Relaxed structures: ScGaAlN3

The amount of S in ScGaAlN3 was varied, by putting it in place of one N atom (site 1 of 6) in cells of 36 and 12 atoms. In each cell the atoms and the lattice relaxed.

ScGaAlN3 (P3m1), relaxed in rSCAN (VASP):
{"group": "P3m1", "cell": {"a": 3.257, "c": 15.729}, "sites": [["Al", "1a", 0, 0, 0.0026], ["Al", "1a", 0, 0, 0.3391], ["Ga", "1a", 0, 0, 0.6606], ["Ga", "1b", "1/3", "2/3", 0.4976], ["N", "1a", 0, 0, 0.1214], ["N", "1a", 0, 0, 0.4596], ["N", "1a", 0, 0, 0.7845], ["N", "1b", "1/3", "2/3", 0.3043], ["N", "1b", "1/3", "2/3", 0.6229], ["N", "1b", "1/3", "2/3", 0.9681], ["Sc", "1b", "1/3", "2/3", 0.1677], ["Sc", "1b", "1/3", "2/3", 0.8316]]}

S substituting for N (site 1 of 6) in ScGaAlN3 (P3m1), 5.56% S, spin-polarized, relaxed in PBE (VASP):
{"group": "P31m", "cell": {"a": 5.738, "c": 16.13}, "sites": [["Al", "3c", 0, 0.6208, 0.6523], ["Al", "3c", 0, 0.6499, 0.0021], ["Ga", "1a", 0, 0, 0.4993], ["Ga", "2b", "1/3", "2/3", 0.4939], ["Ga", "3c", 0, 0.6709, 0.3353], ["N", "1a", 0, 0, 0.0246], ["N", "1a", 0, 0, 0.3766], ["N", "2b", "1/3", "2/3", 0.0402], ["N", "2b", "1/3", "2/3", 0.372], ["N", "2b", "1/3", "2/3", 0.6903], ["N", "3c", 0, 0.6443, 0.8857], ["N", "3c", 0, 0.6626, 0.5354], ["N", "3c", 0, 0.6747, 0.2141], ["S", "1a", 0, 0, 0.7072], ["Sc", "1a", 0, 0, 0.1627], ["Sc", "1a", 0, 0, 0.8712], ["Sc", "2b", "1/3", "2/3", 0.1727], ["Sc", "2b", "1/3", "2/3", 0.8328]]}

S substituting for N (site 1 of 6) in ScGaAlN3 (P3m1), 16.7% S, relaxed in PBE (VASP):
12
Lattice="3.3571 0 0 -1.6785 2.9073 0 0 0 16.8409" pbc="T T T"
N 1.679 0.969 1.649
Sc 0 0 2.341
S 0 0 4.978
Al 1.679 0.969 6.212
N 1.679 0.969 8.077
Ga 0 0 8.716
N 0 0 10.69
Ga 1.679 0.969 11.294
N 1.679 0.969 13.251
Sc 0 0 13.943
N 0 0 16.076
Al 1.679 0.969 16.618

S substituting for N (site 1 of 6) in ScGaAlN3 (P3m1), 16.7% S, relaxed in rSCAN (VASP):
12
Lattice="3.33 0 0 -1.665 2.8839 0 0 0 16.7124" pbc="T T T"
N 1.665 0.961 1.638
Sc 0 0 2.339
S 0 0 4.963
Al 1.665 0.961 6.175
N 1.665 0.961 8.024
Ga 0 0 8.647
N 0 0 10.597
Ga 1.665 0.961 11.186
N 1.665 0.961 13.125
Sc 0 0 13.829
N 0 0 15.956
Al 1.665 0.961 16.496
